Relaxed structures: Ca4SeTe3

The amount of P in Ca4SeTe3 was varied, by putting it in place of one Te atom (site 2 of 2) in cells of 32 and 16 atoms. In each cell the atoms and the lattice relaxed.

Ca4SeTe3 (Cmmm), relaxed in r2SCAN+rVV10:
{"group": "Cmmm", "cell": {"a": 8.832, "b": 12.48, "c": 4.411}, "sites": [["Ca", "4g", 0.2392, 0, 0], ["Ca", "4j", 0, 0.2441, 0.5], ["Se", "2d", 0, 0, 0.5], ["Te", "2c", 0, 0.5, 0.5], ["Te", "4e", 0.25, 0.25, 0]]}

P substituting for Te (site 2 of 2) in Ca4SeTe3 (Cmmm), 8.33% P, relaxed in r2SCAN:
{"group": "C2/m", "cell": {"a": 15.272, "b": 17.629, "c": 8.818, "beta": 125.21}, "sites": [["Ca", "4i", 0.2361, 0, 0.225], ["Ca", "4i", 0.2498, 0.5, 0.2376], ["Ca", "8j", 0.0058, 0.1175, 0.7715], ["Ca", "8j", 0.007, 0.3743, 0.753], ["Ca", "8j", 0.2488, 0.2493, 0.7612], ["P", "2a", 0, 0, 0], ["Se", "8j", 0.25, 0.3751, 0.9992], ["Te", "2b", 0, 0.5, 0], ["Te", "2c", 0, 0, 0.5], ["Te", "2d", 0, 0.5, 0.5], ["Te", "4g", 0, 0.2507, 0], ["Te", "4h", 0, 0.2447, 0.5], ["Te", "8j", 0.2495, 0.375, 0.5002]]}

P substituting for Te (site 2 of 2) in Ca4SeTe3 (Cmmm), 8.33% P, relaxed in PBEsol:
{"group": "C2/m", "cell": {"a": 15.065, "b": 17.391, "c": 8.701, "beta": 125.2}, "sites": [["Ca", "4i", 0.2361, 0, 0.2252], ["Ca", "4i", 0.2498, 0.5, 0.2372], ["Ca", "8j", 0.0056, 0.1174, 0.7717], ["Ca", "8j", 0.0072, 0.3741, 0.753], ["Ca", "8j", 0.2489, 0.2494, 0.7617], ["P", "2a", 0, 0, 0], ["Se", "8j", 0.25, 0.375, 0.9993], ["Te", "2b", 0, 0.5, 0], ["Te", "2c", 0, 0, 0.5], ["Te", "2d", 0, 0.5, 0.5], ["Te", "4g", 0, 0.2508, 0], ["Te", "4h", 0, 0.2439, 0.5], ["Te", "8j", 0.2491, 0.3748, 0.4996]]}

P substituting for Te (site 2 of 2) in Ca4SeTe3 (Cmmm), 8.33% P, relaxed in r2SCAN+rVV10:
{"group": "C2/m", "cell": {"a": 15.197, "b": 17.535, "c": 8.776, "beta": 125.24}, "sites": [["Ca", "4i", 0.2368, 0.5, 0.7482], ["Ca", "4i", 0.2498, 0, 0.762], ["Ca", "8j", 0.0059, 0.3822, 0.7407], ["Ca", "8j", 0.0069, 0.1258, 0.7609], ["Ca", "8j", 0.2488, 0.2507, 0.2363], ["P", "2d", 0, 0.5, 0.5], ["Se", "8j", 0.2499, 0.125, 0.0005], ["Te", "2a", 0, 0, 0], ["Te", "2b", 0, 0.5, 0], ["Te", "2c", 0, 0, 0.5], ["Te", "4g", 0, 0.2554, 0], ["Te", "4h", 0, 0.2493, 0.5], ["Te", "8j", 0.2496, 0.125, 0.4988]]}

P substituting for Te (site 2 of 2) in Ca4SeTe3 (Cmmm), 8.33% P, relaxed in HSE06:
{"group": "C2/m", "cell": {"a": 15.278, "b": 17.583, "c": 8.841, "beta": 125.25}, "sites": [["Ca", "4i", 0.2358, 0, 0.2247], ["Ca", "4i", 0.2498, 0.5, 0.2375], ["Ca", "8j", 0.0057, 0.1174, 0.7717], ["Ca", "8j", 0.007, 0.3742, 0.7528], ["Ca", "8j", 0.2487, 0.2493, 0.7613], ["P", "2a", 0, 0, 0], ["Se", "8j", 0.2499, 0.375, 0.9992], ["Te", "2b", 0, 0.5, 0], ["Te", "2c", 0, 0, 0.5], ["Te", "2d", 0, 0.5, 0.5], ["Te", "4g", 0, 0.2509, 0], ["Te", "4h", 0, 0.2444, 0.5], ["Te", "8j", 0.2494, 0.3749, 0.5001]]}

P substituting for Te (site 2 of 2) in Ca4SeTe3 (Cmmm), 16.7% P, relaxed in r2SCAN:
16
Lattice="0 0 8.7531 4.4043 -6.2088 4.3765 4.3761 6.1888 -4.3765" pbc="T T T"
Ca 4.283 3.174 -2.091
Ca 6.7 -0.016 0
Ca 2.083 0.126 0
P 2.188 3.094 0
Ca 4.283 3.174 2.091
Se 0 0 2.188
Te 4.39 -0.01 2.188
Ca 4.497 -3.194 2.286
Te 2.202 -3.104 4.377
Ca 6.697 -0.146 4.377
Ca 2.081 -0.004 4.377
Te 2.188 3.094 4.377
Ca 4.497 -3.194 6.467
Se 0 0 6.565
Te 4.39 -0.01 6.565
Te 2.202 -3.104 8.753

P substituting for Te (site 2 of 2) in Ca4SeTe3 (Cmmm), 16.7% P, relaxed in PBEsol:
16
Lattice="0 0 8.6323 4.3502 -6.1281 4.3162 4.3155 6.1034 -4.3162" pbc="T T T"
Ca 4.223 3.129 -2.059
Ca 6.616 -0.019 0
Ca 2.055 0.128 0
P 2.158 3.052 0
Ca 4.223 3.129 2.059
Se 0 0 2.158
Te 4.333 -0.012 2.158
Ca 4.443 -3.154 2.257
Te 2.175 -3.064 4.316
Ca 6.611 -0.153 4.316
Ca 2.05 -0.005 4.316
Te 2.158 3.052 4.316
Ca 4.443 -3.154 6.375
Se 0 0 6.474
Te 4.333 -0.012 6.474
Te 2.175 -3.064 8.632

P substituting for Te (site 2 of 2) in Ca4SeTe3 (Cmmm), 16.7% P, relaxed in r2SCAN+rVV10:
16
Lattice="0 0 8.7088 4.3828 -6.1779 4.3544 4.3545 6.1578 -4.3544" pbc="T T T"
Ca 4.263 3.158 -2.081
Ca 6.668 -0.016 0
Ca 2.073 0.125 0
P 2.177 3.079 0
Ca 4.263 3.158 2.081
Se 0 0 2.177
Te 4.369 -0.01 2.177
Ca 4.474 -3.178 2.273
Te 2.191 -3.089 4.354
Ca 6.665 -0.145 4.354
Ca 2.069 -0.004 4.354
Te 2.177 3.079 4.354
Ca 4.474 -3.178 6.436
Se 0 0 6.532
Te 4.369 -0.01 6.532
Te 2.191 -3.089 8.709

P substituting for Te (site 2 of 2) in Ca4SeTe3 (Cmmm), 16.7% P, relaxed in HSE06:
16
Lattice="0 0 8.7536 4.4013 -6.2068 4.3768 4.378 6.1902 -4.3768" pbc="T T T"
Ca 4.281 3.178 -2.089
Ca 6.698 -0.013 0
Ca 2.081 0.125 0
P 2.189 3.095 0
Ca 4.281 3.178 2.089
Se 0 0 2.188
Te 4.39 -0.008 2.188
Ca 4.499 -3.194 2.288
Te 2.201 -3.103 4.377
Ca 6.698 -0.142 4.377
Ca 2.081 -0.004 4.377
Te 2.189 3.095 4.377
Ca 4.499 -3.194 6.466
Se 0 0 6.565
Te 4.39 -0.008 6.565
Te 2.201 -3.103 8.754
